Relaxed structures: NbSn2S6

In a sheet of NbSn2S6, one Sn atom in 8 was replaced by Al or Sb. All runs used one cell of 36 atoms, in which the atoms and the in-plane lattice relaxed.

A sheet of NbSn2S6, relaxed in r2SCAN+D3(BJ):
36
Lattice="-12.6823 0 0 6.3411 -10.9832 0 0 0 15.9081" pbc="T T F"
S -1.017 -9.221 6.525
S 5.324 -9.221 6.525
S -4.188 -7.253 6.525
S 2.153 -7.253 6.525
S -7.477 -5.492 6.525
S -1.136 -5.492 6.525
S -4.188 -3.73 6.525
S 2.153 -3.73 6.525
S -7.358 -1.762 6.525
S -1.017 -1.762 6.525
S -10.648 0 6.525
S -4.307 0 6.525
Sn -3.171 -9.153 7.954
Sn 3.171 -9.153 7.954
Sn -6.341 -7.322 7.954
Sn 0 -7.322 7.954
Nb -3.171 -5.492 7.954
Nb 3.171 -5.492 7.954
Sn -6.341 -3.661 7.954
Sn 0 -3.661 7.954
Sn -9.512 -1.831 7.954
Sn -3.171 -1.831 7.954
Nb -6.341 0 7.954
Nb 0 0 7.954
S -5.324 -9.221 9.383
S 1.017 -9.221 9.383
S -2.153 -7.253 9.383
S 4.188 -7.253 9.383
S -5.205 -5.492 9.383
S 1.136 -5.492 9.383
S -8.495 -3.73 9.383
S -2.153 -3.73 9.383
S -5.324 -1.762 9.383
S 1.017 -1.762 9.383
S -8.375 0 9.383
S -2.034 0 9.383

A sheet of NbSn2S6, relaxed in HSE06:
36
Lattice="-12.6726 0 0 6.3363 -10.9748 0 0 0 15.9081" pbc="T T F"
S -1.013 -9.219 6.534
S 5.323 -9.219 6.534
S -4.182 -7.243 6.534
S 2.155 -7.243 6.534
S -7.477 -5.487 6.534
S -1.141 -5.487 6.534
S -4.182 -3.732 6.534
S 2.155 -3.732 6.534
S -7.35 -1.755 6.534
S -1.013 -1.755 6.534
S -10.646 0 6.534
S -4.309 0 6.534
Sn -3.168 -9.146 7.954
Sn 3.168 -9.146 7.954
Sn -6.336 -7.317 7.954
Sn 0 -7.317 7.954
Nb -3.168 -5.487 7.954
Nb 3.168 -5.487 7.954
Sn -6.336 -3.658 7.954
Sn 0 -3.658 7.954
Sn -9.504 -1.829 7.954
Sn -3.168 -1.829 7.954
Nb -6.336 0 7.954
Nb 0 0 7.954
S -5.323 -9.219 9.374
S 1.013 -9.219 9.374
S -2.155 -7.243 9.374
S 4.182 -7.243 9.374
S -5.195 -5.487 9.374
S 1.141 -5.487 9.374
S -8.491 -3.732 9.374
S -2.155 -3.732 9.374
S -5.323 -1.755 9.374
S 1.013 -1.755 9.374
S -8.363 0 9.374
S -2.027 0 9.374

Al substituting for Sn in a sheet of NbSn2S6, 1 in 8, relaxed in r2SCAN:
36
Lattice="-12.6317 0 0 6.3159 -10.9394 0 0 0 15.9081" pbc="T T F"
S 2.035 -10.918 6.525
S -7.314 -9.194 6.529
S -1.036 -9.187 6.525
S -4.171 -7.207 6.529
S 2.149 -7.213 6.525
S -7.463 -5.478 6.529
S -4.163 -3.724 6.525
S -7.315 -1.773 6.525
S -10.618 -0.003 6.525
S -1.041 -5.387 6.558
S 2.028 -3.677 6.558
S -0.987 -1.875 6.558
Sn -3.199 -9.092 7.954
Sn 3.199 -9.092 7.954
Sn -6.316 -7.293 7.954
Sn 0 -7.306 7.954
Nb -3.026 -5.394 7.954
Nb 3.026 -5.394 7.954
Sn -6.316 -3.694 7.954
Al 0 -3.646 7.954
Sn -9.463 -1.817 7.954
Sn -3.169 -1.817 7.954
Nb 0 -0.152 7.954
Nb -6.316 0 7.954
S -2.035 -10.918 9.383
S -5.318 -9.194 9.379
S 1.036 -9.187 9.383
S -8.461 -7.207 9.379
S -2.149 -7.213 9.383
S -5.169 -5.478 9.379
S 1.041 -5.387 9.35
S -8.469 -3.724 9.383
S -2.028 -3.677 9.35
S 0.987 -1.875 9.35
S -5.316 -1.773 9.383
S -2.014 -0.003 9.383

Al substituting for Sn in a sheet of NbSn2S6, 1 in 8, relaxed in PBEsol:
36
Lattice="-12.5316 0 0 6.2658 -10.8527 0 0 0 15.9081" pbc="T T F"
S 2.007 -10.828 6.517
S -7.242 -9.14 6.525
S -1.025 -9.127 6.517
S -4.128 -7.128 6.525
S 2.139 -7.145 6.516
S -7.427 -5.437 6.525
S -1.032 -5.339 6.547
S -4.125 -3.706 6.516
S 2.007 -3.651 6.547
S -0.975 -1.863 6.547
S -7.248 -1.751 6.517
S -10.546 -0.001 6.516
Sn -3.178 -9.018 7.954
Sn 3.178 -9.018 7.954
Sn -6.266 -7.235 7.954
Sn 0 -7.25 7.954
Nb -2.995 -5.346 7.954
Nb 2.995 -5.346 7.954
Sn -6.266 -3.669 7.954
Al 0 -3.618 7.954
Sn -9.386 -1.802 7.954
Sn -3.145 -1.802 7.954
Nb 0 -0.16 7.954
Nb -6.266 0 7.954
S -2.007 -10.828 9.391
S -5.289 -9.14 9.383
S 1.025 -9.127 9.391
S -8.404 -7.128 9.383
S -2.139 -7.145 9.393
S -5.104 -5.437 9.383
S 1.032 -5.339 9.361
S -8.407 -3.706 9.393
S -2.007 -3.651 9.361
S 0.975 -1.863 9.361
S -5.284 -1.751 9.391
S -1.985 -0.001 9.393

Al substituting for Sn in a sheet of NbSn2S6, 1 in 8, relaxed in r2SCAN+D3(BJ):
36
Lattice="-12.5821 0 0 6.2911 -10.8964 0 0 0 15.9081" pbc="T T F"
S 2.029 -10.877 6.521
S -7.286 -9.158 6.525
S -1.031 -9.149 6.521
S -4.153 -7.179 6.525
S 2.139 -7.186 6.52
S -7.434 -5.456 6.525
S -4.147 -3.707 6.52
S -7.288 -1.767 6.521
S -10.574 -0.003 6.52
S -1.037 -5.365 6.553
S 2.019 -3.664 6.553
S -0.982 -1.868 6.553
Sn -3.184 -9.058 7.954
Sn 3.184 -9.058 7.954
Sn -6.291 -7.264 7.954
Sn 0 -7.273 7.954
Nb -3.017 -5.374 7.954
Nb 3.017 -5.374 7.954
Sn -6.291 -3.677 7.954
Al 0 -3.632 7.954
Sn -9.429 -1.812 7.954
Sn -3.153 -1.812 7.954
Nb 0 -0.148 7.954
Nb -6.291 0 7.954
S -2.029 -10.877 9.387
S -5.296 -9.158 9.383
S 1.031 -9.149 9.387
S -8.429 -7.179 9.383
S -2.139 -7.186 9.388
S -5.148 -5.456 9.383
S 1.037 -5.365 9.355
S -8.435 -3.707 9.388
S -2.019 -3.664 9.355
S 0.982 -1.868 9.355
S -5.294 -1.767 9.387
S -2.009 -0.003 9.388

Al substituting for Sn in a sheet of NbSn2S6, 1 in 8, relaxed in HSE06:
36
Lattice="-12.5747 0 0 6.2874 -10.89 0 0 0 15.9081" pbc="T T F"
S 2.02 -10.864 6.531
S -7.277 -9.155 6.536
S -1.033 -9.154 6.531
S -4.151 -7.169 6.536
S 2.142 -7.172 6.532
S -7.434 -5.455 6.536
S -4.138 -3.714 6.532
S -7.274 -1.763 6.531
S -10.578 -0.004 6.532
S -1.039 -5.364 6.557
S 2.022 -3.662 6.557
S -0.983 -1.863 6.557
Sn -3.19 -9.048 7.954
Sn 3.19 -9.048 7.954
Sn -6.287 -7.26 7.954
Sn 0 -7.28 7.954
Nb -3.003 -5.364 7.954
Nb 3.003 -5.364 7.954
Sn -6.287 -3.684 7.954
Al 0 -3.63 7.954
Sn -9.414 -1.805 7.954
Sn -3.161 -1.805 7.954
Nb 0 -0.163 7.954
Nb -6.287 0 7.954
S -2.02 -10.864 9.378
S -5.298 -9.155 9.372
S 1.033 -9.154 9.378
S -8.424 -7.169 9.372
S -2.142 -7.172 9.376
S -5.141 -5.455 9.372
S 1.039 -5.364 9.351
S -8.436 -3.714 9.376
S -2.022 -3.662 9.351
S 0.983 -1.863 9.351
S -5.3 -1.763 9.378
S -1.997 -0.004 9.376

Sb substituting for Sn in a sheet of NbSn2S6, 1 in 8, relaxed in r2SCAN:
36
Lattice="-12.7631 0 0 6.3816 -11.0532 0 0 0 15.9081" pbc="T T F"
S 2.041 -11.026 6.529
S -7.392 -9.254 6.531
S -1.044 -9.299 6.529
S -4.244 -7.302 6.531
S 2.167 -7.298 6.534
S -7.509 -5.551 6.531
S -1.182 -5.563 6.529
S -10.545 -3.768 6.529
S -4.213 -3.755 6.534
S -7.379 -1.781 6.529
S -1.036 -1.722 6.529
S -10.718 -0.001 6.534
Sn -3.225 -9.191 7.954
Sn 3.225 -9.191 7.954
Sn -6.382 -7.369 7.954
Sn 0 -7.424 7.954
Nb -3.156 -5.506 7.954
Nb 3.156 -5.506 7.954
Sn -6.382 -3.724 7.954
Sb 0 -3.684 7.954
Sn -9.524 -1.815 7.954
Sn -3.239 -1.815 7.954
Nb -6.382 0 7.954
Nb 0 -0.041 7.954
S -2.041 -11.026 9.379
S -5.371 -9.254 9.378
S 1.044 -9.299 9.379
S -8.52 -7.302 9.378
S -2.167 -7.298 9.374
S -5.254 -5.551 9.378
S 1.182 -5.563 9.379
S -8.55 -3.755 9.374
S -2.218 -3.768 9.379
S -5.384 -1.781 9.379
S -11.727 -1.722 9.379
S -2.046 -0.001 9.374

Sb substituting for Sn in a sheet of NbSn2S6, 1 in 8, relaxed in PBEsol:
36
Lattice="-12.6664 0 0 6.3332 -10.9694 0 0 0 15.9081" pbc="T T F"
S 2.013 -10.943 6.522
S -7.326 -9.199 6.523
S -1.03 -9.239 6.522
S -4.203 -7.23 6.523
S 2.157 -7.23 6.528
S -7.47 -5.51 6.523
S -1.174 -5.514 6.525
S -10.471 -3.745 6.525
S -4.174 -3.738 6.528
S -7.317 -1.757 6.522
S -1.021 -1.711 6.525
S -10.65 -0.001 6.528
Sn -3.199 -9.122 7.954
Sn 3.199 -9.122 7.954
Sn 0 -7.364 7.954
Sn -6.333 -7.313 7.954
Nb -3.138 -5.468 7.954
Nb 3.138 -5.468 7.954
Sn -6.333 -3.694 7.954
Sb 0 -3.656 7.954
Sn -9.455 -1.803 7.954
Sn -3.211 -1.803 7.954
Nb -6.333 0 7.954
Nb 0 -0.033 7.954
S -2.013 -10.943 9.386
S -5.341 -9.199 9.385
S 1.03 -9.239 9.386
S -8.463 -7.23 9.385
S -2.157 -7.23 9.381
S -5.196 -5.51 9.385
S 1.174 -5.514 9.383
S -8.493 -3.738 9.381
S -2.196 -3.745 9.383
S -5.349 -1.757 9.386
S -11.645 -1.711 9.383
S -2.016 -0.001 9.381

Sb substituting for Sn in a sheet of NbSn2S6, 1 in 8, relaxed in r2SCAN+D3(BJ):
36
Lattice="-12.7131 0 0 6.3565 -11.0099 0 0 0 15.9081" pbc="T T F"
S 2.035 -10.984 6.525
S -1.04 -9.261 6.525
S -7.364 -9.218 6.526
S -4.226 -7.274 6.526
S 2.158 -7.27 6.53
S -7.479 -5.528 6.526
S -1.175 -5.54 6.525
S -10.506 -3.752 6.525
S -4.197 -3.739 6.53
S -7.351 -1.775 6.525
S -1.032 -1.717 6.525
S -10.674 -0.001 6.53
Sn -3.211 -9.156 7.954
Sn 3.211 -9.156 7.954
Sn 0 -7.393 7.954
Sn -6.357 -7.34 7.954
Nb -3.146 -5.486 7.954
Nb 3.146 -5.486 7.954
Sn -6.357 -3.707 7.954
Sb 0 -3.67 7.954
Sn -9.489 -1.809 7.954
Sn -3.224 -1.809 7.954
Nb -6.357 0 7.954
Nb 0 -0.037 7.954
S -2.035 -10.984 9.383
S 1.04 -9.261 9.383
S -5.349 -9.218 9.382
S -8.487 -7.274 9.382
S -2.158 -7.27 9.378
S -5.234 -5.528 9.382
S 1.175 -5.54 9.383
S -2.207 -3.752 9.383
S -8.516 -3.739 9.378
S -5.362 -1.775 9.383
S -11.681 -1.717 9.383
S -2.039 -0.001 9.378

Sb substituting for Sn in a sheet of NbSn2S6, 1 in 8, relaxed in HSE06:
36
Lattice="-12.7099 0 0 6.3549 -11.0071 0 0 0 15.9081" pbc="T T F"
S 2.026 -10.972 6.535
S -1.044 -9.27 6.535
S -7.356 -9.217 6.538
S -4.227 -7.266 6.538
S 2.16 -7.263 6.541
S -7.481 -5.531 6.538
S -1.185 -5.549 6.532
S -10.49 -3.755 6.532
S -4.192 -3.742 6.541
S -7.337 -1.773 6.535
S -1.035 -1.703 6.532
S -10.677 -0.002 6.541
Sn -3.222 -9.147 7.954
Sn 3.223 -9.147 7.954
Sn 0 -7.409 7.954
Sn -6.355 -7.338 7.954
Nb -3.127 -5.474 7.954
Nb 3.127 -5.474 7.954
Sn -6.355 -3.721 7.954
Sb 0 -3.669 7.954
Sn -9.471 -1.799 7.954
Sn -3.239 -1.799 7.954
Nb 0 -0.059 7.954
Nb -6.355 0 7.954
S -2.026 -10.972 9.373
S 1.044 -9.27 9.373
S -5.354 -9.217 9.37
S -8.483 -7.266 9.37
S -2.16 -7.263 9.367
S -5.229 -5.531 9.37
S 1.185 -5.549 9.376
S -2.22 -3.755 9.376
S -8.518 -3.742 9.367
S -5.373 -1.773 9.373
S -11.675 -1.703 9.376
S -2.033 -0.002 9.367
